Relaxed structures: Zr3CN

A uniaxial stress strained Zr3CN along [0001]. Positive strain is tensile. The atoms and the rest of the lattice relaxed, so that the only stress is the imposed one.

Zr3CN (R-3), relaxed in r2SCAN:
{"group": "R-3", "cell": {"a": 5.697, "c": 15.972}, "sites": [["C", "6c", 0, 0, 0.1602], ["N", "6c", 0, 0, 0.3384], ["Zr", "18f", 0.0033, 0.3253, 0.2497]]}

Zr3CN (R-3), -1.6% uniaxial strain along [0001], relaxed in r2SCAN:
{"group": "R-3", "cell": {"a": 5.719, "c": 15.716}, "sites": [["C", "6c", 0, 0, 0.1597], ["N", "6c", 0, 0, 0.3388], ["Zr", "18f", 0.0034, 0.6778, 0.2498]]}

Zr3CN (R-3), -1.6% uniaxial strain along [0001], relaxed in PBEsol:
{"group": "R-3", "cell": {"a": 5.676, "c": 15.546}, "sites": [["C", "6c", 0, 0, 0.1596], ["N", "6c", 0, 0, 0.3386], ["Zr", "18f", 0.0035, 0.6776, 0.25]]}

Zr3CN (R-3), -0.8% uniaxial strain along [0001], relaxed in r2SCAN:
{"group": "R-3", "cell": {"a": 5.708, "c": 15.844}, "sites": [["C", "6c", 0, 0, 0.1599], ["N", "6c", 0, 0, 0.3386], ["Zr", "18f", 0.0033, 0.3254, 0.2498]]}

Zr3CN (R-3), -0.8% uniaxial strain along [0001], relaxed in PBEsol:
{"group": "R-3", "cell": {"a": 5.664, "c": 15.672}, "sites": [["C", "6c", 0, 0, 0.1599], ["N", "6c", 0, 0, 0.3385], ["Zr", "18f", 0.0035, 0.3258, 0.25]]}

Zr3CN (R-3), +0.8% uniaxial strain along [0001], relaxed in r2SCAN:
{"group": "R-3", "cell": {"a": 5.686, "c": 16.099}, "sites": [["C", "6c", 0, 0, 0.1604], ["N", "6c", 0, 0, 0.3382], ["Zr", "18f", 0.0033, 0.3252, 0.2496]]}

Zr3CN (R-3), +0.8% uniaxial strain along [0001], relaxed in PBEsol:
{"group": "R-3", "cell": {"a": 5.641, "c": 15.925}, "sites": [["C", "6c", 0, 0, 0.1603], ["N", "6c", 0, 0, 0.3382], ["Zr", "18f", 0.0034, 0.3256, 0.2499]]}

Zr3CN (R-3), +1.6% uniaxial strain along [0001], relaxed in r2SCAN:
{"group": "R-3", "cell": {"a": 5.676, "c": 16.227}, "sites": [["C", "6c", 0, 0, 0.1606], ["N", "6c", 0, 0, 0.338], ["Zr", "18f", 0.0033, 0.6782, 0.2496]]}

Zr3CN (R-3), +1.6% uniaxial strain along [0001], relaxed in PBEsol:
{"group": "R-3", "cell": {"a": 5.63, "c": 16.052}, "sites": [["C", "6c", 0, 0, 0.1605], ["N", "6c", 0, 0, 0.338], ["Zr", "18f", 0.0034, 0.6779, 0.2499]]}

Zr3CN (R-3), +1.6% uniaxial strain along [0001], other dimensions held, relaxed in r2SCAN:
{"group": "R-3", "cell": {"a": 5.697, "c": 16.227}, "sites": [["C", "6c", 0, 0, 0.1605], ["N", "6c", 0, 0, 0.3381], ["Zr", "18f", 0.0033, 0.6785, 0.2496]]}

Zr3CN (R-3), +1.6% uniaxial strain along [0001], other dimensions held, relaxed in PBEsol:
{"group": "R-3", "cell": {"a": 5.653, "c": 16.052}, "sites": [["C", "6c", 0, 0, 0.1604], ["N", "6c", 0, 0, 0.3381], ["Zr", "18f", 0.0034, 0.3252, 0.2498]]}
